Relaxed structures: TaW3Se5Te3

One point defect at a time was put into TaW3Se5Te3: Se vacancy (site 2 of 5); Te vacancy (site 1 of 3); Se interstitial. The perfect cell has 48 atoms. Its lattice was held, and the atoms relaxed.

A neutral Se vacancy (site 2 of 5) in TaW3Se5Te3 (P3m1), 48-atom cell, relaxed in r2SCAN+rVV10:
{"group": "P3m1", "cell": {"a": 6.844, "c": 26.967}, "sites": [["Se", "1a", 0, 0, 0.0604], ["Se", "1a", 0, 0, 0.6889], ["Se", "1c", "2/3", "1/3", 0.4341], ["Se", "1c", "2/3", "1/3", 0.9425], ["Se", "3d", 0.006, 0.503, 0.0615], ["Se", "3d", 0.1666, 0.3333, 0.9425], ["Se", "3d", 0.1667, 0.3334, 0.4342], ["Se", "3d", 0.5009, 0.0019, 0.181], ["Se", "3d", 0.5027, 0.0055, 0.6927], ["Ta", "1c", "2/3", "1/3", 0.6304], ["Ta", "3d", 0.1755, 0.351, 0.6316], ["Te", "1a", 0, 0, 0.563], ["Te", "1c", "2/3", "1/3", 0.3057], ["Te", "1c", "2/3", "1/3", 0.8141], ["Te", "3d", 0.0007, 0.5004, 0.5582], ["Te", "3d", 0.1663, 0.3327, 0.3056], ["Te", "3d", 0.1666, 0.3331, 0.814], ["W", "1a", 0, 0, 0.3746], ["W", "1a", 0, 0, 0.883], ["W", "1c", "2/3", "1/3", 0.121], ["W", "3d", 0.0002, 0.5001, 0.883], ["W", "3d", 0.0002, 0.5001, 0.3744], ["W", "3d", 0.1614, 0.3227, 0.1213]]}

A neutral Se vacancy (site 2 of 5) in TaW3Se5Te3 (P3m1), 48-atom cell, relaxed in rVV10:
{"group": "P3m1", "cell": {"a": 6.953, "c": 27.057}, "sites": [["Se", "1a", 0, 0, 0.0591], ["Se", "1a", 0, 0, 0.6927], ["Se", "1c", "2/3", "1/3", 0.4349], ["Se", "1c", "2/3", "1/3", 0.9437], ["Se", "3d", 0.006, 0.503, 0.0609], ["Se", "3d", 0.1666, 0.3332, 0.9437], ["Se", "3d", 0.1668, 0.3336, 0.435], ["Se", "3d", 0.5, 0.0001, 0.6928], ["Se", "3d", 0.5008, 0.0016, 0.182], ["Ta", "1c", "2/3", "1/3", 0.6311], ["Ta", "3d", 0.1669, 0.3337, 0.6311], ["Te", "1a", 0, 0, 0.5584], ["Te", "1c", "2/3", "1/3", 0.3045], ["Te", "1c", "2/3", "1/3", 0.8133], ["Te", "3d", 0.1663, 0.3326, 0.3045], ["Te", "3d", 0.1667, 0.3334, 0.8133], ["Te", "3d", 0.5, 0, 0.5583], ["W", "1a", 0, 0, 0.3745], ["W", "1a", 0, 0, 0.8832], ["W", "1c", "2/3", "1/3", 0.1212], ["W", "3d", 0, 0.5, 0.8833], ["W", "3d", 0.0001, 0.5001, 0.3743], ["W", "3d", 0.1602, 0.3204, 0.1214]]}

A neutral Te vacancy (site 1 of 3) in TaW3Se5Te3 (P3m1), 48-atom cell, relaxed in r2SCAN+rVV10:
{"group": "P3m1", "cell": {"a": 6.844, "c": 26.967}, "sites": [["Se", "1a", 0, 0, 0.4385], ["Se", "1a", 0, 0, 0.9425], ["Se", "1b", "1/3", "2/3", 0.0608], ["Se", "1b", "1/3", "2/3", 0.1812], ["Se", "1b", "1/3", "2/3", 0.6953], ["Se", "3d", 0, 0.5, 0.9425], ["Se", "3d", 0.3326, 0.1663, 0.1812], ["Se", "3d", 0.3336, 0.1668, 0.0608], ["Se", "3d", 0.3373, 0.1687, 0.6911], ["Se", "3d", 0.5043, 0.0086, 0.4322], ["Ta", "1a", 0, 0, 0.6322], ["Ta", "3d", 0.0161, 0.508, 0.6316], ["Te", "1a", 0, 0, 0.8139], ["Te", "1b", "1/3", "2/3", 0.5564], ["Te", "3d", 0.0014, 0.5007, 0.306], ["Te", "3d", 0.3334, 0.1667, 0.5609], ["Te", "3d", 0.5001, 0.0002, 0.814], ["W", "1a", 0, 0, 0.1208], ["W", "1b", "1/3", "2/3", 0.3747], ["W", "1b", "1/3", "2/3", 0.8829], ["W", "3d", 0.3075, 0.1538, 0.3742], ["W", "3d", 0.3332, 0.1666, 0.8829], ["W", "3d", 0.5, 0.0001, 0.1211]]}

A neutral Te vacancy (site 1 of 3) in TaW3Se5Te3 (P3m1), 48-atom cell, relaxed in rVV10:
{"group": "P3m1", "cell": {"a": 6.953, "c": 27.057}, "sites": [["Se", "1a", 0, 0, 0.4397], ["Se", "1a", 0, 0, 0.9438], ["Se", "1b", "1/3", "2/3", 0.0603], ["Se", "1b", "1/3", "2/3", 0.1824], ["Se", "1b", "1/3", "2/3", 0.6954], ["Se", "3d", 0.3324, 0.1662, 0.1824], ["Se", "3d", 0.3336, 0.1668, 0.0602], ["Se", "3d", 0.3364, 0.1682, 0.692], ["Se", "3d", 0.5, 0, 0.9437], ["Se", "3d", 0.5044, 0.0089, 0.4324], ["Ta", "1a", 0, 0, 0.6318], ["Ta", "3d", 0.0127, 0.5063, 0.6313], ["Te", "1a", 0, 0, 0.8132], ["Te", "1b", "1/3", "2/3", 0.5557], ["Te", "3d", 0.0011, 0.5006, 0.3047], ["Te", "3d", 0.3336, 0.1668, 0.5595], ["Te", "3d", 0.5001, 0.0002, 0.8134], ["W", "1a", 0, 0, 0.1211], ["W", "1b", "1/3", "2/3", 0.3743], ["W", "1b", "1/3", "2/3", 0.8833], ["W", "3d", 0.304, 0.152, 0.3736], ["W", "3d", 0.3331, 0.1665, 0.8833], ["W", "3d", 0.5001, 0.0002, 0.1214]]}

A neutral Se interstitial in TaW3Se5Te3 (P3m1), 48-atom cell, relaxed in r2SCAN+rVV10:
{"group": "P3m1", "cell": {"a": 6.844, "c": 26.967}, "sites": [["Se", "1a", 0, 0, 0.4506], ["Se", "1a", 0, 0, 0.9367], ["Se", "1b", "1/3", "2/3", 0.045], ["Se", "1b", "1/3", "2/3", 0.1658], ["Se", "1b", "1/3", "2/3", 0.6937], ["Se", "1c", "2/3", "1/3", 0.2445], ["Se", "3d", 0, 0.5, 0.9368], ["Se", "3d", 0.3282, 0.1641, 0.6973], ["Se", "3d", 0.3315, 0.1658, 0.1639], ["Se", "3d", 0.3348, 0.1674, 0.0445], ["Se", "3d", 0.5023, 0.0047, 0.451], ["Ta", "1a", 0, 0, 0.6355], ["Ta", "3d", 0.5084, 0.0169, 0.6365], ["Te", "1a", 0, 0, 0.3198], ["Te", "1a", 0, 0, 0.8093], ["Te", "1b", "1/3", "2/3", 0.5681], ["Te", "3d", 0.0004, 0.5002, 0.809], ["Te", "3d", 0.0053, 0.5026, 0.3234], ["Te", "3d", 0.3337, 0.1669, 0.5639], ["W", "1a", 0, 0, 0.1034], ["W", "1b", "1/3", "2/3", 0.3945], ["W", "1b", "1/3", "2/3", 0.8777], ["W", "3d", 0.0012, 0.5006, 0.1048], ["W", "3d", 0.3293, 0.1647, 0.3907], ["W", "3d", 0.3337, 0.1668, 0.8777]]}

A neutral Se interstitial in TaW3Se5Te3 (P3m1), 48-atom cell, relaxed in rVV10:
{"group": "P3m1", "cell": {"a": 6.953, "c": 27.057}, "sites": [["Se", "1a", 0, 0, 0.4515], ["Se", "1a", 0, 0, 0.9377], ["Se", "1b", "1/3", "2/3", 0.0444], ["Se", "1b", "1/3", "2/3", 0.1671], ["Se", "1b", "1/3", "2/3", 0.6967], ["Se", "1c", "2/3", "1/3", 0.2439], ["Se", "3d", 0.3304, 0.1652, 0.1649], ["Se", "3d", 0.333, 0.1665, 0.6973], ["Se", "3d", 0.3354, 0.1677, 0.0439], ["Se", "3d", 0.5, 0, 0.9376], ["Se", "3d", 0.5028, 0.0056, 0.4518], ["Ta", "1a", 0, 0, 0.6359], ["Ta", "3d", 0.5009, 0.0018, 0.6359], ["Te", "1a", 0, 0, 0.3187], ["Te", "1a", 0, 0, 0.8083], ["Te", "1b", "1/3", "2/3", 0.5641], ["Te", "3d", 0.0001, 0.5, 0.8083], ["Te", "3d", 0.0068, 0.5034, 0.3227], ["Te", "3d", 0.333, 0.1665, 0.5638], ["W", "1a", 0, 0, 0.1033], ["W", "1b", "1/3", "2/3", 0.395], ["W", "1b", "1/3", "2/3", 0.8778], ["W", "3d", 0.0017, 0.5009, 0.105], ["W", "3d", 0.3288, 0.1644, 0.3907], ["W", "3d", 0.3333, 0.1667, 0.8778]]}
